Relaxed structures: Mo2S3Se

In Mo2S3Se, one S atom in 12 (site 2 of 3) was replaced by N or F. All runs used one cell of 24 atoms, in which the atoms and the lattice relaxed.

N substituting for S (site 2 of 3) in Mo2S3Se (P3m1), 1 in 12, relaxed in PBE+D3(BJ) (VASP):
{"group": "P3m1", "cell": {"a": 6.337, "c": 12.135}, "sites": [["Mo", "1a", 0, 0, 0.7414], ["Mo", "1c", "2/3", "1/3", 0.2469], ["Mo", "3d", 0, 0.5, 0.7427], ["Mo", "3d", 0.1587, 0.3174, 0.2484], ["N", "1a", 0, 0, 0.1658], ["S", "1a", 0, 0, 0.3878], ["S", "1c", "2/3", "1/3", 0.6154], ["S", "3d", 0.0012, 0.5006, 0.3742], ["S", "3d", 0.0018, 0.5009, 0.1204], ["S", "3d", 0.1673, 0.3346, 0.6154], ["Se", "1c", "2/3", "1/3", 0.8849], ["Se", "3d", 0.1658, 0.3316, 0.8848]]}

F substituting for S (site 2 of 3) in Mo2S3Se (P3m1), 1 in 12, spin-polarized, relaxed in PBE+D3(BJ) (VASP):
{"group": "P3m1", "cell": {"a": 6.34, "c": 12.202}, "sites": [["F", "1a", 0, 0, 0.1385], ["Mo", "1a", 0, 0, 0.7424], ["Mo", "1c", "2/3", "1/3", 0.252], ["Mo", "3d", 0.0001, 0.5, 0.7427], ["Mo", "3d", 0.1667, 0.3334, 0.2513], ["S", "1a", 0, 0, 0.3775], ["S", "1c", "2/3", "1/3", 0.616], ["S", "3d", 0.0065, 0.5032, 0.3784], ["S", "3d", 0.1668, 0.3335, 0.616], ["S", "3d", 0.5007, 0.0013, 0.1238], ["Se", "1c", "2/3", "1/3", 0.8842], ["Se", "3d", 0.1663, 0.3326, 0.8843]]}
